Relaxed structures: LiBa2PtO6

The Li and Pt atoms of LiBa2PtO6 were arranged in different patterns on the sites that they share. All patterns used one cell of 20 atoms with 4 of these sites, and the atoms and the lattice relaxed.

LiBa2PtO6 (I4/mmm), relaxed in r2SCAN (VASP):
{"group": "I4/mmm", "cell": {"a": 5.72, "c": 8.092}, "sites": [["Ba", "4d", 0, 0.5, 0.25], ["Li", "2a", 0, 0, 0], ["O", "4e", 0, 0, 0.2608], ["O", "8h", 0.2393, 0.2393, 0.5], ["Pt", "2b", 0, 0, 0.5]]}

LiBa2PtO6 (started in I4/mmm), relaxed in PBEsol (VASP):
{"group": "Fm-3m", "cell": {"a": 8.023}, "sites": [["Ba", "8c", 0.25, 0.25, 0.25], ["Li", "4a", 0, 0, 0], ["O", "24e", 0, 0, 0.2597], ["Pt", "4b", 0, 0, 0.5]]}

LiBa2PtO6 (P4/mmm), P4/mmm order with 67% unlike pairs, relaxed in r2SCAN (VASP):
{"group": "P4/mmm", "cell": {"a": 5.703, "c": 4.125}, "sites": [["Ba", "2e", 0, 0.5, 0.5], ["Li", "1a", 0, 0, 0], ["O", "1b", 0, 0, 0.5], ["O", "1d", 0.5, 0.5, 0.5], ["O", "4j", 0.262, 0.262, 0], ["Pt", "1c", 0.5, 0.5, 0]]}

LiBa2PtO6 (P4/mmm), P4/mmm order with 67% unlike pairs, relaxed in PBEsol (VASP):
{"group": "P4/mmm", "cell": {"a": 5.655, "c": 4.086}, "sites": [["Ba", "2e", 0, 0.5, 0.5], ["Li", "1a", 0, 0, 0], ["O", "1b", 0, 0, 0.5], ["O", "1d", 0.5, 0.5, 0.5], ["O", "4j", 0.2605, 0.2605, 0], ["Pt", "1c", 0.5, 0.5, 0]]}

LiBa2PtO6 (P4/mmm), P4/mmm order with 33% unlike pairs, relaxed in r2SCAN (VASP):
{"group": "P4/mmm", "cell": {"a": 3.957, "c": 8.529}, "sites": [["Ba", "2h", 0.5, 0.5, 0.2277], ["Li", "1a", 0, 0, 0], ["O", "2e", 0, 0.5, 0.5], ["O", "2f", 0, 0.5, 0], ["O", "2g", 0, 0, 0.2734], ["Pt", "1b", 0, 0, 0.5]]}

LiBa2PtO6 (P4/mmm), P4/mmm order with 33% unlike pairs, relaxed in PBEsol (VASP):
{"group": "P4/mmm", "cell": {"a": 3.934, "c": 8.408}, "sites": [["Ba", "2h", 0.5, 0.5, 0.2255], ["Li", "1a", 0, 0, 0], ["O", "2e", 0, 0.5, 0.5], ["O", "2f", 0, 0.5, 0], ["O", "2g", 0, 0, 0.2706], ["Pt", "1b", 0, 0, 0.5]]}
